Relaxed structures: Mn2IrGa

In Mn2IrGa, one Ga atom in 8 was replaced by Zn or Ge. All runs used one cell of 32 atoms, in which the atoms and the lattice relaxed.

Mn2IrGa (P4/mmm), spin-polarized, not the ground state, relaxed in PBEsol:
{"group": "P4/mmm", "cell": {"a": 3.66, "c": 3.828}, "sites": [["Ga", "1c", 0.5, 0.5, 0], ["Ir", "1a", 0, 0, 0], ["Mn", "2e", 0, 0.5, 0.5]]}

Mn2IrGa (P4/mmm), spin-polarized, not the ground state, relaxed in r2SCAN (doubtful):
{"group": "P4/mmm", "cell": {"a": 3.926, "c": 3.71}, "sites": [["Ga", "1c", 0.5, 0.5, 0], ["Ir", "1a", 0, 0, 0], ["Mn", "2e", 0, 0.5, 0.5]]}

Zn substituting for Ga in Mn2IrGa (P4/mmm), 1 in 8, spin-polarized, not the ground state, relaxed in PBEsol:
{"group": "I4/mmm", "cell": {"a": 10.346, "c": 7.647}, "sites": [["Ga", "2b", 0, 0, 0.5], ["Ga", "4c", 0, 0.5, 0], ["Ga", "8h", 0.2499, 0.2499, 0], ["Ir", "8i", 0, 0.25, 0], ["Ir", "8j", 0, 0.2498, 0.5], ["Mn", "16k", 0.1251, 0.3749, 0.25], ["Mn", "16m", 0.125, 0.125, 0.2492], ["Zn", "2a", 0, 0, 0]]}

Zn substituting for Ga in Mn2IrGa (P4/mmm), 1 in 8, spin-polarized, not the ground state, relaxed in r2SCAN (doubtful):
{"group": "I4/mmm", "cell": {"a": 11.143, "c": 7.365}, "sites": [["Ga", "2b", 0, 0, 0.5], ["Ga", "4c", 0, 0.5, 0], ["Ga", "8h", 0.2497, 0.2497, 0.5], ["Ir", "8i", 0, 0.2511, 0], ["Ir", "8j", 0, 0.2498, 0.5], ["Mn", "16k", 0.1251, 0.3749, 0.25], ["Mn", "16m", 0.1248, 0.1248, 0.2484], ["Zn", "2a", 0, 0, 0]]}

Ge substituting for Ga in Mn2IrGa (P4/mmm), 1 in 8, spin-polarized, not the ground state, relaxed in PBEsol:
{"group": "I4/mmm", "cell": {"a": 10.363, "c": 7.648}, "sites": [["Ga", "2b", 0, 0, 0.5], ["Ga", "4c", 0, 0.5, 0], ["Ga", "8h", 0.2496, 0.2496, 0.5], ["Ge", "2a", 0, 0, 0], ["Ir", "8i", 0, 0.2497, 0], ["Ir", "8j", 0, 0.2499, 0.5], ["Mn", "16k", 0.125, 0.375, 0.25], ["Mn", "16m", 0.1249, 0.1249, 0.2501]]}

Ge substituting for Ga in Mn2IrGa (P4/mmm), 1 in 8, spin-polarized, not the ground state, relaxed in r2SCAN (doubtful):
{"group": "I4/mmm", "cell": {"a": 11.017, "c": 7.524}, "sites": [["Ga", "2b", 0, 0, 0.5], ["Ga", "4c", 0, 0.5, 0], ["Ga", "8h", 0.25, 0.25, 0.5], ["Ge", "2a", 0, 0, 0], ["Ir", "8i", 0, 0.2498, 0], ["Ir", "8j", 0, 0.25, 0.5], ["Mn", "16k", 0.125, 0.375, 0.25], ["Mn", "16m", 0.1252, 0.1252, 0.2508]]}
